Relaxed structures: MgScNO

In MgScNO, every Sc atom was replaced by Y, La or Lu. Each began in the structure of MgScNO, and the atoms and the lattice relaxed within its symmetry.

MgScNO (P4/mmm), relaxed in vdW-DF3-opt1 (Quantum ESPRESSO):
{"group": "P4/mmm", "cell": {"a": 3.103, "c": 4.359}, "sites": [["Mg", "1a", 0, 0, 0], ["N", "1b", 0, 0, 0.5], ["O", "1c", 0.5, 0.5, 0], ["Sc", "1d", 0.5, 0.5, 0.5]]}

MgScNO (P4/mmm), relaxed in r2SCAN+rVV10 (VASP):
{"group": "P4/mmm", "cell": {"a": 3.11, "c": 4.361}, "sites": [["Mg", "1a", 0, 0, 0], ["N", "1b", 0, 0, 0.5], ["O", "1c", 0.5, 0.5, 0], ["Sc", "1d", 0.5, 0.5, 0.5]]}

MgYNO (P4/mmm), relaxed in PBEsol (VASP):
{"group": "P4/mmm", "cell": {"a": 3.334, "c": 4.5}, "sites": [["Mg", "1a", 0, 0, 0], ["N", "1b", 0, 0, 0.5], ["O", "1c", 0.5, 0.5, 0], ["Y", "1d", 0.5, 0.5, 0.5]]}

MgYNO (P4/mmm), relaxed in r2SCAN+rVV10 (VASP):
{"group": "P4/mmm", "cell": {"a": 3.343, "c": 4.508}, "sites": [["Mg", "1a", 0, 0, 0], ["N", "1b", 0, 0, 0.5], ["O", "1c", 0.5, 0.5, 0], ["Y", "1d", 0.5, 0.5, 0.5]]}

MgLaNO (P4/mmm), unstable to distortion according to a learned potential, relaxed in PBEsol (VASP):
{"group": "P4/mmm", "cell": {"a": 3.6, "c": 4.651}, "sites": [["La", "1d", 0.5, 0.5, 0.5], ["Mg", "1a", 0, 0, 0], ["N", "1b", 0, 0, 0.5], ["O", "1c", 0.5, 0.5, 0]]}

MgLaNO (P4/mmm), unstable to distortion according to a learned potential, relaxed in vdW-DF3-opt1 (Quantum ESPRESSO):
{"group": "P4/mmm", "cell": {"a": 3.608, "c": 4.676}, "sites": [["La", "1d", 0.5, 0.5, 0.5], ["Mg", "1a", 0, 0, 0], ["N", "1b", 0, 0, 0.5], ["O", "1c", 0.5, 0.5, 0]]}

MgLaNO (P4/mmm), unstable to distortion according to a learned potential, relaxed in r2SCAN+rVV10 (VASP):
{"group": "P4/mmm", "cell": {"a": 3.61, "c": 4.67}, "sites": [["La", "1d", 0.5, 0.5, 0.5], ["Mg", "1a", 0, 0, 0], ["N", "1b", 0, 0, 0.5], ["O", "1c", 0.5, 0.5, 0]]}

MgLuNO (P4/mmm), relaxed in r2SCAN+rVV10 (VASP):
{"group": "P4/mmm", "cell": {"a": 3.259, "c": 4.46}, "sites": [["Lu", "1d", 0.5, 0.5, 0.5], ["Mg", "1a", 0, 0, 0], ["N", "1b", 0, 0, 0.5], ["O", "1c", 0.5, 0.5, 0]]}

MgLuNO (P4/mmm), held on the lattice of MgScNO, relaxed in HSE06 (VASP):
{"group": "P4/mmm", "cell": {"a": 3.112, "c": 4.36}, "sites": [["Lu", "1d", 0.5, 0.5, 0.5], ["Mg", "1a", 0, 0, 0], ["N", "1b", 0, 0, 0.5], ["O", "1c", 0.5, 0.5, 0]]}

MgLuNO (P4/mmm), held on the lattice of MgScNO, relaxed in PBEsol (VASP):
{"group": "P4/mmm", "cell": {"a": 3.102, "c": 4.358}, "sites": [["Lu", "1d", 0.5, 0.5, 0.5], ["Mg", "1a", 0, 0, 0], ["N", "1b", 0, 0, 0.5], ["O", "1c", 0.5, 0.5, 0]]}

MgLuNO (P4/mmm), held on the lattice of MgScNO, relaxed in r2SCAN+rVV10 (VASP):
{"group": "P4/mmm", "cell": {"a": 3.11, "c": 4.361}, "sites": [["Lu", "1d", 0.5, 0.5, 0.5], ["Mg", "1a", 0, 0, 0], ["N", "1b", 0, 0, 0.5], ["O", "1c", 0.5, 0.5, 0]]}
